Trigonal W2IrCo2Si4 from first principles

W2IrCo2Si4 was modelled from W2RuNi2Si4 (P3m1; itself made from NiSi2 by substitution) by replacing Ni by Co, then replacing Ru by Ir.

Method
r2SCAN: meta-GGA DFT (our DFT code), gave the structure
HSE06: hybrid DFT (our DFT code), relaxed for itself
PBEsol: plane-wave DFT (our DFT code), relaxed for itself

Computing times, on virtual CPUs of a shared AMD EPYC server
Method | k-points | One run
r2SCAN (our DFT code) | 10×10×4 | 83 s on 1 CPU
PBEsol (our DFT code) | 10×10×4 | 50 s on 1 CPU
SCAN (VASP) | 10×10×4 | not given
TASK (VASP) | 10×10×4 | not given
HSE06 (our DFT code) | 10×10×4 | 77 s on 8 CPUs
One run is the wall time to compute the 9-atom cell from scratch, at fixed geometry with those k-points, plus any analysis of its bands, orbitals and charges, which differs between methods.

The properties listed below are for a state with no moment on Co. HSE06 tends to make a metal's bands too wide and its moments too large, so a GGA is often nearer to measurement. The density of states is a broadened average over interpolated bands, and can be 20% or more from the value at the Fermi level itself.

Properties
Property | Method and value
Formation energy (eV/atom) | r2SCAN gives −0.196, HSE06 gives −0.115, PBEsol gives −0.281
Volume per atom (Å³) | r2SCAN gives 14.55, HSE06 gives 14.40, PBEsol gives 14.46
Bulk modulus (GPa) | r2SCAN gives 217, PBEsol gives 217
Density of states at E_F (states/eV per atom) | r2SCAN gives 0.59, HSE06 gives 0.44, PBEsol gives 0.59

It has no band gap in r2SCAN, and the states at the Fermi level are mainly W d and Co d. It has none in HSE06 either.

Stability
At 0 K, PBEsol finds no imaginary vibration at the zone centre.

Structure
The crystal is trigonal (P3m1). Its primitive cell in JSON:
{"lattice_angstrom": [[3.9588, 0.0, 0.0], [-1.9794, 3.4284, 0.0], [0.0, 0.0, 9.6482]], "species": ["Si", "Si", "Si", "Si", "Co", "Co", "Ir", "W", "W"], "fractional": [[0.6667, 0.3333, 0.8997], [0.0, 0.0, 0.7395], [0.3333, 0.6667, 0.5864], [0.0, 0.0, 0.2655], [0.6667, 0.3333, 0.6628], [0.3333, 0.6667, 0.3359], [0.0, 0.0, 0.0015], [0.6667, 0.3333, 0.4176], [0.3333, 0.6667, 0.091]]}